Tetragonal AuGaSn from first principles

This crystal was derived from IrGaSn (I4/mmm) by replacing Ir by Au.

How was it computed?
Structure relaxed by r2SCAN in a DFT program. Relaxed separately: the hybrid HSE06.

Computing times, on virtual CPUs of a shared AMD EPYC server
Method | k-points | One run
r2SCAN | 9×9×9 | 75 s on 1 CPU
r2SCAN+rVV10 | 9×9×9 | 48 s on 1 CPU
HSE06 | 7×7×7 | 43 s on 6 CPUs
HISS+SOC | 7×7×7 | 2.4 min on 16 CPUs
One run is the wall time to compute the 6-atom cell from scratch, at fixed geometry with those k-points, plus any analysis of its bands, orbitals and charges, which differs between methods.

A machine-learned potential finds that this structure, once disturbed, distorts and gains at least 116 meV per atom. The plasma energy is the unscreened one, from the bands' slopes on the Fermi surface, which was sampled on a fine grid of its own, and not on the k-mesh. It is not the plasmon's energy, which is shifted by transitions between bands. Among metals that have been measured, Drude fits to optical data mostly come within 10% of such values for simple and noble metals. They are up to about 40% lower for transition metals and their compounds, and lower still for strongly correlated ones. The mean over directions is a root mean square. Spin-orbit coupling can matter with Au: in tests on metals with 5d elements, it lowered the plasma energy by 5% typically and 17% at most. The product ρλ of resistivity and mean free path follows from the Fermi surface alone, which was sampled on a fine grid of its own, and not on the k-mesh. It assumes one mean free path λ for all electrons, and gives neither ρ nor λ by itself. The smaller it is, the less resistivity a thin film's or wire's surfaces add. As a guide to real films it is rough: among metals that have been measured, fits to resistivity against thickness match it for some, and are larger for most, at times tenfold. The mean over directions is a harmonic one, and can be far from the value in any one direction: here the values in the basal plane and along c differ by a factor of up to 1.6. Spin-orbit coupling can matter with Au: in tests on W and Pt, it raised ρλ by 10 to 25%. HSE06 tends to make a metal's bands too wide and its moments too large, so a GGA is often nearer to measurement.

Where are the atoms?
Tetragonal, I4/mmm (No. 139), with a = 4.740 Å, c = 12.383 Å
Ga 4c (0, 1/2, 0)
Sn 4d (0, 1/2, 1/4)
Au 4e (0, 0, 0.1207)

What does the calculation predict?
Method | Formation energy (eV/atom) | Volume per atom (Å³) | Drude plasma energy (mean over directions), in eV | Resistivity times mean free path, ρλ (mean over directions), in 10⁻¹⁶ Ω m²
r2SCAN | 0.066 | 23.19 | 6.81 | 10.7
HSE06 | 0.035 | 23.35 | n/a | n/a

It has no band gap in r2SCAN. It has none in HSE06 or HISS+SOC either.

What is known of its stability?
At 0 K, PBEsol in a DFT program finds it unstable against strain. In r2SCAN it is unstable against its elements.